Relaxed structures: GeSnO4

In GeSnO4, every Ge atom was replaced by C, Ti, Zr or Hf. Each began in the structure of GeSnO4, and the atoms and the lattice relaxed within its symmetry.

TiSnO4 (Cmmm), relaxed in PBE (GPAW):
{"group": "Cmmm", "cell": {"a": 6.695, "b": 6.719, "c": 3.093}, "sites": [["O", "4h", 0.2029, 0, 0.5], ["O", "4i", 0, 0.3137, 0], ["Sn", "2a", 0, 0, 0], ["Ti", "2c", 0, 0.5, 0.5]]}

ZrSnO4 (Cmmm), relaxed in PBE (GPAW):
{"group": "Cmmm", "cell": {"a": 6.857, "b": 6.923, "c": 3.23}, "sites": [["O", "4g", 0.1948, 0.5, 0], ["O", "4j", 0, 0.1935, 0.5], ["Sn", "2a", 0, 0, 0], ["Zr", "2c", 0, 0.5, 0.5]]}

ZrSnO4 (Cmmm), held on the lattice of GeSnO4, relaxed in PBE (GPAW):
{"group": "Cmmm", "cell": {"a": 6.524, "b": 6.637, "c": 3.077}, "sites": [["O", "4h", 0.1947, 0, 0.5], ["O", "4i", 0, 0.3008, 0], ["Sn", "2a", 0, 0, 0], ["Zr", "2c", 0, 0.5, 0.5]]}
